Relaxed structures: MgO

The amount of F in MgO was varied, by putting it in place of one O atom in cells of 32, 16 and 8 atoms. In each cell the atoms and the lattice relaxed.

F substituting for O in MgO (Fm-3m), 6.25% F, spin-polarized, relaxed in r2SCAN (VASP):
{"group": "Im-3m", "cell": {"a": 8.485}, "sites": [["F", "2a", 0, 0, 0], ["Mg", "8c", 0.25, 0.25, 0.25], ["Mg", "12d", 0, 0.25, 0.5], ["Mg", "12e", 0, 0, 0.2605], ["O", "6b", 0, 0, 0.5], ["O", "24h", 0, 0.249, 0.249]]}

F substituting for O in MgO (Fm-3m), 6.25% F, spin-polarized, relaxed in PBEsol (VASP):
{"group": "Im-3m", "cell": {"a": 8.515}, "sites": [["F", "2a", 0, 0, 0], ["Mg", "8c", 0.25, 0.25, 0.25], ["Mg", "12d", 0, 0.25, 0.5], ["Mg", "12e", 0, 0, 0.2606], ["O", "6b", 0, 0, 0.5], ["O", "24h", 0, 0.2489, 0.2489]]}

F substituting for O in MgO (Fm-3m), 12.5% F, relaxed in r2SCAN (VASP):
{"group": "Fm-3m", "cell": {"a": 8.567}, "sites": [["F", "4a", 0, 0, 0], ["Mg", "8c", 0.25, 0.25, 0.25], ["Mg", "24e", 0, 0, 0.2574], ["O", "4b", 0, 0, 0.5], ["O", "24d", 0, 0.25, 0.25]]}

F substituting for O in MgO (Fm-3m), 12.5% F, relaxed in PBEsol (VASP):
{"group": "Fm-3m", "cell": {"a": 8.596}, "sites": [["F", "4a", 0, 0, 0], ["Mg", "8c", 0.25, 0.25, 0.25], ["Mg", "24e", 0, 0, 0.2574], ["O", "4b", 0, 0, 0.5], ["O", "24d", 0, 0.25, 0.25]]}

F substituting for O in MgO (Fm-3m), 25% F, relaxed in r2SCAN (VASP):
{"group": "Pm-3m", "cell": {"a": 4.364}, "sites": [["F", "1b", 0.5, 0.5, 0.5], ["Mg", "1a", 0, 0, 0], ["Mg", "3c", 0, 0.5, 0.5], ["O", "3d", 0, 0, 0.5]]}

F substituting for O in MgO (Fm-3m), 25% F, relaxed in PBEsol (VASP):
{"group": "Pm-3m", "cell": {"a": 4.378}, "sites": [["F", "1b", 0.5, 0.5, 0.5], ["Mg", "1a", 0, 0, 0], ["Mg", "3c", 0, 0.5, 0.5], ["O", "3d", 0, 0, 0.5]]}

F substituting for O in MgO (Fm-3m), 25% F, relaxed in LDA (Quantum ESPRESSO):
{"group": "Pm-3m", "cell": {"a": 4.324}, "sites": [["F", "1b", 0.5, 0.5, 0.5], ["Mg", "1a", 0, 0, 0], ["Mg", "3c", 0, 0.5, 0.5], ["O", "3d", 0, 0, 0.5]]}

F substituting for O in MgO (Fm-3m), 25% F, relaxed in r2SCAN+D3(BJ) (GPAW):
{"group": "Pm-3m", "cell": {"a": 4.356}, "sites": [["F", "1b", 0.5, 0.5, 0.5], ["Mg", "1a", 0, 0, 0], ["Mg", "3c", 0, 0.5, 0.5], ["O", "3d", 0, 0, 0.5]]}
